Relaxed structures: CaZnAl

One point defect at a time was put into CaZnAl: Zn-on-Al antisite; O interstitial. The perfect cell has 36 atoms. Its lattice was held, and the atoms relaxed.

CaZnAl (C2/m), relaxed in r2SCAN:
{"group": "C2/m", "cell": {"a": 9.602, "b": 5.559, "c": 5.594, "beta": 125.64}, "sites": [["Al", "4e", 0.25, 0.25, 0], ["Ca", "4i", 0.125, 0, 0.3751], ["Zn", "2b", 0, 0.5, 0], ["Zn", "2d", 0, 0.5, 0.5]]}

CaZnAl (C2/m), relaxed in PBEsol:
{"group": "C2/m", "cell": {"a": 9.531, "b": 5.535, "c": 5.548, "beta": 125.6}, "sites": [["Al", "4e", 0.25, 0.25, 0], ["Ca", "4i", 0.1251, 0.5, 0.375], ["Zn", "2a", 0, 0, 0], ["Zn", "2c", 0, 0, 0.5]]}

A neutral Zn-on-Al antisite in CaZnAl (C2/m), 36-atom cell, relaxed in r2SCAN:
36
Lattice="-5.5944 0 7.804 -5.5944 0 -7.804 -2.7972 -8.3384 -3.902" pbc="T T T"
Zn -6.996 -6.944 -9.747
Al -5.593 -5.542 -7.798
Ca -8.391 -6.945 -6.829
Zn -6.993 -4.157 -5.851
Zn -4.196 -4.169 -5.853
Ca -11.189 -6.955 -4.875
Ca -5.594 -6.953 -4.876
Ca -5.595 -1.385 -4.881
Al -8.393 -5.561 -3.902
Al -2.796 -5.599 -3.883
Al -8.39 -2.782 -3.908
Al -2.797 0 -3.902
Ca -11.191 -4.179 -2.931
Ca -5.592 -4.173 -2.926
Zn -9.784 -6.947 -1.95
Zn -9.791 -1.394 -1.959
Zn -6.99 -1.389 -1.952
Zn -4.202 -1.391 -1.952
Zn -6.995 -6.949 -1.95
Zn -4.195 -6.944 -1.943
Ca -8.394 -4.165 -0.976
Ca -2.795 -4.159 -0.971
Al -5.596 -5.556 0.006
Al -5.593 -2.777 0
Al -11.19 -2.739 -0.019
Al -5.594 0 0
Zn 0 0 0
Ca -8.391 -6.953 0.979
Ca -8.391 -1.386 0.974
Ca -2.797 -1.383 0.973
Zn -6.993 -4.181 1.949
Zn -4.196 -4.169 1.951
Ca -5.595 -1.394 2.927
Al -8.393 -2.796 3.896
Al -2.797 0 3.902
Zn -6.99 -1.395 5.845

A neutral Zn-on-Al antisite in CaZnAl (C2/m), 36-atom cell, relaxed in PBEsol:
36
Lattice="-5.5479 0 7.7504 -5.5479 0 -7.7504 -2.774 -8.303 -3.8752" pbc="T T T"
Zn -6.94 -6.919 -9.685
Al -5.547 -5.52 -7.746
Ca -8.322 -6.916 -6.783
Zn -4.161 -4.152 -5.813
Zn -6.933 -4.14 -5.813
Ca -11.097 -6.926 -4.841
Ca -5.546 -6.923 -4.843
Ca -5.548 -1.379 -4.847
Al -2.773 -5.574 -3.861
Al -8.323 -5.537 -3.876
Al -8.321 -2.769 -3.879
Al -2.774 0 -3.875
Ca -11.099 -4.161 -2.911
Ca -5.545 -4.155 -2.907
Zn -9.707 -6.918 -1.937
Zn -6.936 -6.919 -1.937
Zn -4.156 -6.92 -1.935
Zn -9.714 -1.384 -1.94
Zn -6.934 -1.384 -1.938
Zn -4.163 -1.385 -1.939
Ca -8.325 -4.148 -0.968
Ca -2.771 -4.142 -0.964
Al -5.549 -5.534 0.004
Al -5.547 -2.766 0.001
Al -11.096 -2.729 -0.014
Al -5.548 0 0
Zn 0 0 0
Ca -8.322 -6.924 0.972
Ca -8.324 -1.38 0.967
Ca -2.772 -1.377 0.966
Zn -6.937 -4.163 1.938
Zn -4.161 -4.152 1.938
Ca -5.548 -1.388 2.908
Al -8.323 -2.783 3.871
Al -2.774 0 3.875
Zn -6.93 -1.384 5.81

A neutral O interstitial in CaZnAl (C2/m), 36-atom cell, relaxed in r2SCAN:
37
Lattice="-5.5944 0 7.804 -5.5944 0 -7.804 -2.7972 -8.3384 -3.902" pbc="T T T"
Ca -8.352 -6.975 -6.862
Zn -6.96 -4.172 -5.849
Ca -11.134 -6.976 -4.926
Ca -5.567 -6.924 -4.903
Ca -5.567 -1.421 -4.903
Al -8.346 -8.334 -3.944
Al -8.369 -5.557 -3.94
Al -8.369 -2.788 -3.94
Al -8.346 -0.011 -3.944
Ca -11.284 -4.172 -2.963
Ca -5.501 -4.172 -2.958
O -2.459 -4.172 -3.008
Zn -4.162 -6.992 -1.963
Zn -9.75 -6.939 -2.002
Zn -6.964 -6.94 -1.992
Zn -9.75 -1.406 -2.002
Zn -6.964 -1.405 -1.992
Zn -4.162 -1.353 -1.963
Zn -12.517 -7.078 -1.942
Ca -8.369 -4.172 -1.048
Ca -2.767 -4.172 -0.857
Al -5.548 -5.567 -0.072
Al -5.548 -2.778 -0.072
Al -11.126 -8.328 -0.007
Al -11.157 -5.542 -0.031
Al -11.157 -2.803 -0.031
Al -11.126 -0.017 -0.007
Ca -8.333 -6.919 0.941
Ca -8.333 -1.426 0.941
Ca -2.757 -1.369 0.942
Zn -6.923 -4.172 1.841
Zn -9.747 -4.172 1.929
Zn -4.213 -4.172 1.961
Ca -5.54 -1.369 2.878
Al -8.385 -5.653 3.812
Al -8.385 -2.692 3.812
Zn -6.923 -1.267 5.862

A neutral O interstitial in CaZnAl (C2/m), 36-atom cell, relaxed in PBEsol:
37
Lattice="-5.5479 0 7.7504 -5.5479 0 -7.7504 -2.774 -8.303 -3.8752" pbc="T T T"
Ca -8.283 -6.949 -6.815
Zn -6.884 -4.155 -5.799
Ca -11.041 -6.945 -4.889
Ca -5.521 -6.896 -4.871
Ca -5.521 -1.413 -4.871
Al -8.278 -8.297 -3.911
Al -8.295 -5.532 -3.91
Al -8.295 -2.778 -3.91
Al -8.278 -0.013 -3.911
O -2.504 -4.155 -2.963
Ca -11.208 -4.155 -2.944
Ca -5.411 -4.155 -2.936
Zn -9.67 -6.911 -1.99
Zn -6.896 -6.909 -1.979
Zn -9.67 -1.399 -1.99
Zn -6.896 -1.4 -1.979
Zn -12.427 -7.035 -1.939
Zn -4.124 -6.971 -1.949
Zn -4.124 -1.338 -1.949
Ca -8.293 -4.155 -1.046
Ca -2.742 -4.155 -0.823
Al -5.502 -5.542 -0.062
Al -5.502 -2.767 -0.062
Al -11.038 -8.284 -0.017
Al -11.061 -5.519 -0.036
Al -11.061 -2.791 -0.036
Al -11.038 -0.025 -0.017
Ca -8.267 -6.893 0.93
Ca -8.267 -1.416 0.93
Ca -2.735 -1.361 0.936
Zn -6.878 -4.155 1.842
Zn -9.665 -4.155 1.903
Zn -4.175 -4.155 1.954
Ca -5.493 -1.364 2.861
Al -8.303 -5.639 3.766
Al -8.303 -2.67 3.766
Zn -6.88 -1.275 5.812
